Relaxed structures: ZnGaPS

In ZnGaPS, every Ga atom was replaced by Al or In. Each began in the structure of ZnGaPS, and the atoms and the lattice relaxed within its symmetry.

ZnAlPS (R3m), held on the lattice of ZnGaPS, relaxed in PBEsol (VASP):
{"group": "R3m", "cell": {"a": 3.818, "c": 18.744}, "sites": [["Al", "3a", 0, 0, 0.4999], ["P", "3a", 0, 0, 0.1255], ["S", "3a", 0, 0, 0.6229], ["Zn", "3a", 0, 0, 0.0017]]}
